Relaxed structures: TaNbMo2

In TaNbMo2, every Mo atom was replaced by Al or Si. Each began in the structure of TaNbMo2, and the atoms and the lattice relaxed within its symmetry.

TaNbMo2 (Fm-3m), relaxed in PBE (Quantum ESPRESSO):
{"group": "Fm-3m", "cell": {"a": 6.453}, "sites": [["Mo", "8c", 0.25, 0.25, 0.25], ["Nb", "4a", 0, 0, 0], ["Ta", "4b", 0, 0, 0.5]]}

TaNbAl2 (Fm-3m), unstable to distortion according to a learned potential, relaxed in PBE (Quantum ESPRESSO):
{"group": "Fm-3m", "cell": {"a": 6.451}, "sites": [["Al", "8c", 0.25, 0.25, 0.25], ["Nb", "4a", 0, 0, 0], ["Ta", "4b", 0, 0, 0.5]]}

TaNbSi2 (Fm-3m), unstable to distortion according to a learned potential, relaxed in PBE (Quantum ESPRESSO):
{"group": "Fm-3m", "cell": {"a": 6.307}, "sites": [["Nb", "4a", 0, 0, 0], ["Si", "8c", 0.25, 0.25, 0.25], ["Ta", "4b", 0, 0, 0.5]]}

TaNbAl2 (Fm-3m), held on the lattice of TaNbMo2, relaxed in PBEsol (our DFT code):
{"group": "Fm-3m", "cell": {"a": 6.39}, "sites": [["Al", "8c", 0.25, 0.25, 0.25], ["Nb", "4a", 0, 0, 0], ["Ta", "4b", 0, 0, 0.5]]}

TaNbAl2 (Fm-3m), held on the lattice of TaNbMo2, relaxed in PBE (Quantum ESPRESSO):
{"group": "Fm-3m", "cell": {"a": 6.453}, "sites": [["Al", "8c", 0.25, 0.25, 0.25], ["Nb", "4a", 0, 0, 0], ["Ta", "4b", 0, 0, 0.5]]}
